Relaxed structures: BaCaGa

In BaCaGa, a fraction x of the Ga atoms was replaced by Sn. Every composition used one cell of 12 atoms with 4 of these sites, and the atoms and the lattice relaxed.

BaCaGa (P-1), relaxed in r2SCAN (our DFT code):
{"group": "P-1", "cell": {"a": 3.931, "b": 7.662, "c": 7.733, "alpha": 74.75, "beta": 90.0, "gamma": 75.15}, "sites": [["Ba", "2i", 0.1225, 0.7539, 0.0651], ["Ca", "2i", 0.1335, 0.733, 0.5623], ["Ga", "2i", 0.4953, 0.0097, 0.3035]]}

BaCaGa (P-1), relaxed in PBEsol (our DFT code):
{"group": "P-1", "cell": {"a": 3.865, "b": 7.386, "c": 7.667, "alpha": 105.41, "beta": 90.0, "gamma": 105.12}, "sites": [["Ba", "2i", 0.1244, 0.2505, 0.0664], ["Ca", "2i", 0.1353, 0.2711, 0.563], ["Ga", "2i", 0.4953, 0.9902, 0.2964]]}

BaCaGa (P-1), relaxed in BEEF-vdW (VASP):
{"group": "P-1", "cell": {"a": 3.971, "b": 7.549, "c": 7.89, "alpha": 74.29, "beta": 89.99, "gamma": 74.79}, "sites": [["Ba", "2i", 0.1275, 0.7435, 0.069], ["Ca", "2i", 0.1344, 0.7309, 0.5618], ["Ga", "2i", 0.4941, 0.0123, 0.2914]]}

BaCaGa (P-1), relaxed in HSE06 (our DFT code):
{"group": "P-1", "cell": {"a": 3.951, "b": 7.684, "c": 7.783, "alpha": 74.35, "beta": 89.99, "gamma": 75.12}, "sites": [["Ba", "2i", 0.1234, 0.7518, 0.0664], ["Ca", "2i", 0.1349, 0.7304, 0.5637], ["Ga", "2i", 0.4948, 0.0109, 0.3011]]}

Ba4Ca4Ga3Sn (P1), relaxed in PBEsol (our DFT code):
12
Lattice="-7.1032 1.9529 0.0206 0.0018 7.8181 -0.0007 2.2047 3.9102 -7.4942" pbc="T T T"
Ba -3.214 5.845 -6.983
Ba -3.258 9.788 -7.003
Sn 1.458 5.862 -5.32
Ga 1.469 9.777 -5.334
Ca -0.703 3.854 -4.164
Ca -0.705 7.875 -4.177
Ca -4.225 5.817 -3.246
Ca -4.213 9.815 -3.243
Ga -6.358 7.826 -2.165
Ga -6.373 3.897 -2.134
Ba -1.639 3.943 -0.537
Ba -1.62 7.789 -0.541

Ba2Ca2GaSn (P-1), relaxed in PBEsol (our DFT code):
{"group": "P-1", "cell": {"a": 7.48, "b": 7.85, "c": 8.761, "alpha": 63.4, "beta": 69.04, "gamma": 74.75}, "sites": [["Ba", "2i", 0.2468, 0.2151, 0.9344], ["Ba", "2i", 0.2539, 0.7256, 0.9322], ["Ca", "2i", 0.2767, 0.9612, 0.4374], ["Ca", "2i", 0.2799, 0.4634, 0.4355], ["Ga", "2i", 0.0118, 0.8487, 0.2945], ["Sn", "2i", 0.011, 0.3518, 0.2935]]}

Ba2Ca2GaSn (P-1), relaxed in BEEF-vdW (VASP):
{"group": "P-1", "cell": {"a": 7.615, "b": 8.051, "c": 9.035, "alpha": 63.56, "beta": 68.6, "gamma": 74.66}, "sites": [["Ba", "2i", 0.2551, 0.2179, 0.9285], ["Ba", "2i", 0.2644, 0.7231, 0.928], ["Ca", "2i", 0.2744, 0.9592, 0.4407], ["Ca", "2i", 0.2747, 0.4643, 0.4388], ["Ga", "2i", 0.0163, 0.8546, 0.2847], ["Sn", "2i", 0.0176, 0.3519, 0.2865]]}

Ba2Ca2GaSn (P-1), relaxed in HSE06 (our DFT code):
{"group": "P-1", "cell": {"a": 7.844, "b": 7.946, "c": 8.836, "alpha": 116.72, "beta": 96.99, "gamma": 104.69}, "sites": [["Ba", "2i", 0.2462, 0.3469, 0.0656], ["Ba", "2i", 0.2481, 0.8423, 0.0665], ["Ca", "2i", 0.2753, 0.1007, 0.5627], ["Ca", "2i", 0.2769, 0.6007, 0.564], ["Ga", "2i", 0.015, 0.3567, 0.7042], ["Sn", "2i", 0.0104, 0.8526, 0.7017]]}

Ba4Ca4GaSn3 (P1), relaxed in PBEsol (our DFT code):
12
Lattice="-7.4119 1.9502 -0.088 0.0012 7.8055 -0.0002 2.1852 3.9033 -7.5336" pbc="T T T"
Ba -3.522 5.873 -7.127
Ba -3.506 9.737 -7.131
Sn 1.487 5.857 -5.31
Sn 1.482 9.754 -5.28
Ca -0.867 3.877 -4.263
Ca -0.868 7.833 -4.257
Ca -4.379 5.821 -3.312
Ca -4.375 9.788 -3.313
Ga -6.705 3.901 -2.336
Sn -6.713 7.807 -2.316
Ba -1.687 3.891 -0.544
Ba -1.7 7.814 -0.542

BaCaSn (P-1), relaxed in r2SCAN (our DFT code) (doubtful: two programs disagree under PBEsol):
{"group": "P-1", "cell": {"a": 4.103, "b": 7.794, "c": 8.046, "alpha": 104.12, "beta": 104.76, "gamma": 90.01}, "sites": [["Ba", "2i", 0.123, 0.0643, 0.2451], ["Ca", "2i", 0.1367, 0.5631, 0.2736], ["Sn", "2i", 0.4964, 0.3018, 0.993]]}

BaCaSn (P-1), relaxed in PBEsol (our DFT code) (doubtful: two programs disagree under PBEsol):
{"group": "P-1", "cell": {"a": 4.087, "b": 7.552, "c": 7.818, "alpha": 105.27, "beta": 90.02, "gamma": 105.69}, "sites": [["Ba", "2i", 0.1265, 0.2522, 0.0674], ["Ca", "2i", 0.1402, 0.2805, 0.5638], ["Sn", "2i", 0.4948, 0.9904, 0.2954]]}

BaCaSn (P-1), relaxed in BEEF-vdW (VASP) (doubtful: it relaxed to a cell whose proportions differ from the given one's by over 8%):
{"group": "P-1", "cell": {"a": 4.236, "b": 7.581, "c": 8.082, "alpha": 73.79, "beta": 90.0, "gamma": 73.8}, "sites": [["Ba", "2i", 0.1324, 0.7345, 0.0749], ["Ca", "2i", 0.1368, 0.7262, 0.5585], ["Sn", "2i", 0.4903, 0.0198, 0.2839]]}

BaCaSn (P-1), relaxed in HSE06 (our DFT code):
{"group": "P-1", "cell": {"a": 4.094, "b": 7.771, "c": 8.091, "alpha": 103.96, "beta": 104.62, "gamma": 90.01}, "sites": [["Ba", "2i", 0.1231, 0.0639, 0.245], ["Ca", "2i", 0.1382, 0.5637, 0.2768], ["Sn", "2i", 0.496, 0.3023, 0.9923]]}
